Magnetic moments of TmMnB2 (Pnma)

The starting structure is that of ErMoC2 (Pnma), with Er replaced by Tm, Mo replaced by Mn, and C replaced by B.

Method
VASP relaxed the atoms and the lattice in PBE, with PBE PAW potentials (B, Mn_pv, Tm_3), a 520 eV cutoff, Gaussian smearing of 0.1 eV and 5×7×3 k-points along the computed cell's own vectors. The spins are collinear and spin–orbit coupling is left out, so no moment has an orbital part. An atom's moment is the part within a sphere round it, so the atoms' moments needn't add up to the cell's.

Computing times, on virtual CPUs of a shared server
Method | k-points | Work | Runs | Total CPU time
PBE (VASP) | 5×7×3 | 1 cell of 16 atoms, relaxed | 6 | 62 min
A total includes any relaxation, mostly from another method's geometry, and further runs for band edges, spin states, other properties or references, whose cells and meshes can differ.

The atoms moved far, or the cell changed much in shape, as it relaxed. So its bonds may not be those of the starting structure. The 4f electrons of Tm are frozen in the core, as in Tm³⁺, so no computed moment includes theirs. By Hund's rules the free ion has 7 μB, from spin and orbit together, and a crystal's field can lower that. The PBE formation energy is against the pure elements, each relaxed by the same method, and has no fitted corrections. In a test on known compounds, such values lay typically 0.05 eV per atom from measured enthalpies, and over 0.18 in one case of ten. It doesn't show whether the crystal is stable against other compounds.

Structure
The crystal is orthorhombic, Pnma (No. 62), with a = 5.313 Å, b = 3.864 Å, c = 9.664 Å. These and the sites are of the conventional cell, and the computed one has 16 atoms.

Element | Site | Position | Spin moment in PBE, without the 4f electrons of Tm (μB)
B | 4c | 0.1514, 1/4, 0.7580 | 0.00
B | 4c | 0.1469, 1/4, 0.4293 | 0.00
Mn | 4c | 0.0770, 3/4, 0.3947 | 0.00
Tm | 4c | 0.1216, 1/4, 0.1392 | 0.00

Results
Property | Method and value
Net spin moment of the 16-atom cell, without the 4f electrons of Tm | PBE gives 0.00 μB
Formation energy | PBE gives −0.274 eV/atom
Volume | PBE gives 12.40 Å³ per atom

In PBE the state given has no atom with a moment of 0.1 μB or more, and no gap or one of under 0.1 eV. Its spins started with sizes of 4 μB on Mn. The crystal was first relaxed from a start with parallel spins, and two other patterns of signs were then tried at that geometry. Both ended with much the same moments as the first. An order that wasn't tried may lie lower. The relaxation kept the symmetry of the atoms and their starting spins. Any distortions of under 0.02 Å were then averaged out.